Relaxed structures: ZrAl2Si

Films of ZrAl2Si with (100) faces were cut to different thicknesses. Each has the bulk's composition, and bare surfaces. Indices refer to the conventional cell of the ordered crystal (I4/mmm). The in-plane lattice was held at the bulk's, and all atoms relaxed.

ZrAl2Si (I4/mmm), relaxed in MS-PBEl (VASP):
{"group": "I4/mmm", "cell": {"a": 3.852, "c": 9.075}, "sites": [["Al", "4d", 0, 0.5, 0.25], ["Si", "2b", 0, 0, 0.5], ["Zr", "2a", 0, 0, 0]]}

The (100) surface of ZrAl2Si (I4/mmm), 3.8 Å film, relaxed in r2SCAN (VASP):
8
Lattice="9.0286 0 0 0 3.8397 0 0 0 14.9132" pbc="T T F"
Zr 4.514 1.92 6.265
Al 2.153 0 6.479
Al 6.876 0 6.479
Si 0 1.92 6.783
Si 4.514 0 8.13
Al 2.362 1.92 8.434
Al 6.667 1.92 8.434
Zr 0 0 8.648

The (100) surface of ZrAl2Si (I4/mmm), 3.8 Å film, relaxed in PBEsol (GPAW):
8
Lattice="8.9916 0 0 0 3.8265 0 0 0 14.9132" pbc="T T F"
Zr 4.496 1.913 6.278
Al 2.138 0 6.469
Al 6.853 0 6.469
Si 0 1.913 6.787
Si 4.496 0 8.126
Al 2.358 1.913 8.445
Al 6.634 1.913 8.445
Zr 0 0 8.635

The (100) surface of ZrAl2Si (I4/mmm), 3.8 Å film, relaxed in MS-PBEl (VASP):
8
Lattice="9.0749 0 0 0 3.8523 0 0 0 14.9132" pbc="T T F"
Zr 4.537 1.926 6.277
Al 2.154 0 6.443
Al 6.921 0 6.443
Si 0 1.926 6.738
Si 4.537 0 8.175
Al 2.383 1.926 8.47
Al 6.691 1.926 8.47
Zr 0 0 8.636

The (100) surface of ZrAl2Si (I4/mmm), 5.7 Å film, relaxed in r2SCAN (VASP):
12
Lattice="9.0286 0 0 0 3.8397 0 0 0 16.8264" pbc="T T F"
Al 2.193 0 6.494
Al 6.835 0 6.494
Si 0 1.92 6.503
Zr 4.514 1.92 6.605
Zr 0 0 8.413
Si 4.514 0 8.413
Al 2.133 1.92 8.413
Al 6.895 1.92 8.413
Zr 4.514 1.92 10.222
Al 2.193 0 10.332
Al 6.835 0 10.332
Si 0 1.92 10.323

The (100) surface of ZrAl2Si (I4/mmm), 5.7 Å film, relaxed in PBEsol (GPAW):
12
Lattice="8.9916 0 0 0 3.8265 0 0 0 16.8264" pbc="T T F"
Al 2.191 0 6.475
Al 6.801 0 6.475
Si 0 1.913 6.51
Zr 4.496 1.913 6.61
Zr 0 0 8.413
Si 4.496 0 8.413
Al 2.142 1.913 8.413
Al 6.849 1.913 8.413
Zr 4.496 1.913 10.216
Si 0 1.913 10.317
Al 2.191 0 10.352
Al 6.801 0 10.352

The (100) surface of ZrAl2Si (I4/mmm), 5.7 Å film, relaxed in MS-PBEl (VASP):
12
Lattice="9.0749 0 0 0 3.8523 0 0 0 16.8264" pbc="T T F"
Al 2.199 0 6.47
Al 6.875 0 6.47
Si 0 1.926 6.492
Zr 4.537 1.926 6.599
Zr 0 0 8.413
Si 4.537 0 8.413
Al 2.143 1.926 8.413
Al 6.932 1.926 8.413
Zr 4.537 1.926 10.227
Si 0 1.926 10.335
Al 2.199 0 10.356
Al 6.875 0 10.356

The (100) surface of ZrAl2Si (I4/mmm), 7.7 Å film, relaxed in r2SCAN (VASP):
16
Lattice="9.0286 0 0 0 3.8397 0 0 0 18.7396" pbc="T T F"
Al 2.117 0 6.456
Al 6.912 0 6.456
Zr 4.514 1.92 6.526
Si 0 1.92 6.557
Si 4.514 0 8.312
Al 2.196 1.92 8.375
Al 6.833 1.92 8.375
Zr 0 0 8.543
Zr 4.514 1.92 10.196
Al 2.319 0 10.365
Al 6.71 0 10.365
Si 0 1.92 10.428
Zr 0 0 12.214
Si 4.514 0 12.182
Al 2.397 1.92 12.283
Al 6.631 1.92 12.283

The (100) surface of ZrAl2Si (I4/mmm), 7.7 Å film, relaxed in PBEsol (GPAW):
16
Lattice="8.9916 0 0 0 3.8265 0 0 0 18.7396" pbc="T T F"
Al 2.123 0 6.446
Al 6.869 0 6.446
Zr 4.496 1.913 6.541
Si 0 1.913 6.561
Si 4.496 0 8.325
Al 2.193 1.913 8.377
Al 6.798 1.913 8.377
Zr 0 0 8.539
Zr 4.496 1.913 10.201
Al 2.302 0 10.363
Al 6.689 0 10.363
Si 0 1.913 10.415
Zr 0 0 12.198
Si 4.496 0 12.179
Al 2.373 1.913 12.294
Al 6.619 1.913 12.294

The (100) surface of ZrAl2Si (I4/mmm), 7.7 Å film, relaxed in MS-PBEl (VASP):
16
Lattice="9.0749 0 0 0 3.8523 0 0 0 18.7396" pbc="T T F"
Al 2.13 0 6.431
Al 6.945 0 6.431
Si 0 1.926 6.533
Zr 4.537 1.926 6.524
Si 4.537 0 8.328
Al 2.211 1.926 8.374
Al 6.864 1.926 8.374
Zr 0 0 8.525
Zr 4.537 1.926 10.214
Al 2.327 0 10.365
Al 6.748 0 10.365
Si 0 1.926 10.412
Zr 0 0 12.215
Si 4.537 0 12.207
Al 2.407 1.926 12.308
Al 6.668 1.926 12.308

The (100) surface of ZrAl2Si (I4/mmm), 9.6 Å film, relaxed in r2SCAN (VASP):
20
Lattice="9.0286 0 0 0 3.8397 0 0 0 20.6528" pbc="T T F"
Al 2.158 0 6.445
Al 6.87 0 6.445
Si 0 1.92 6.513
Zr 4.514 1.92 6.581
Si 4.514 0 8.382
Al 2.203 1.92 8.365
Al 6.825 1.92 8.365
Zr 0 0 8.475
Al 2.266 0 10.326
Al 6.763 0 10.326
Si 0 1.92 10.326
Zr 4.514 1.92 10.326
Zr 0 0 12.178
Si 4.514 0 12.27
Al 2.203 1.92 12.288
Al 6.825 1.92 12.288
Si 0 1.92 14.139
Zr 4.514 1.92 14.072
Al 2.158 0 14.208
Al 6.87 0 14.208

The (100) surface of ZrAl2Si (I4/mmm), 9.6 Å film, relaxed in PBEsol (GPAW):
20
Lattice="8.9916 0 0 0 3.8265 0 0 0 20.6528" pbc="T T F"
Al 2.159 0 6.437
Al 6.833 0 6.437
Si 0 1.913 6.524
Zr 4.496 1.913 6.598
Si 4.496 0 8.393
Al 2.198 1.913 8.369
Al 6.793 1.913 8.369
Zr 0 0 8.482
Al 2.258 0 10.326
Al 6.734 0 10.326
Si 0 1.913 10.326
Zr 4.496 1.913 10.326
Zr 0 0 12.171
Si 4.496 0 12.26
Al 2.198 1.913 12.283
Al 6.793 1.913 12.283
Si 0 1.913 14.129
Zr 4.496 1.913 14.054
Al 2.159 0 14.215
Al 6.833 0 14.215

The (100) surface of ZrAl2Si (I4/mmm), 9.6 Å film, relaxed in MS-PBEl (VASP):
20
Lattice="9.0749 0 0 0 3.8523 0 0 0 20.6528" pbc="T T F"
Al 2.167 0 6.417
Al 6.908 0 6.417
Si 0 1.926 6.499
Zr 4.537 1.926 6.576
Si 4.537 0 8.386
Al 2.214 1.926 8.361
Al 6.861 1.926 8.361
Zr 0 0 8.468
Al 2.277 0 10.326
Al 6.798 0 10.326
Si 0 1.926 10.326
Zr 4.537 1.926 10.326
Zr 0 0 12.184
Si 4.537 0 12.267
Al 2.214 1.926 12.292
Al 6.861 1.926 12.292
Zr 4.537 1.926 14.077
Al 2.167 0 14.236
Al 6.908 0 14.236
Si 0 1.926 14.154
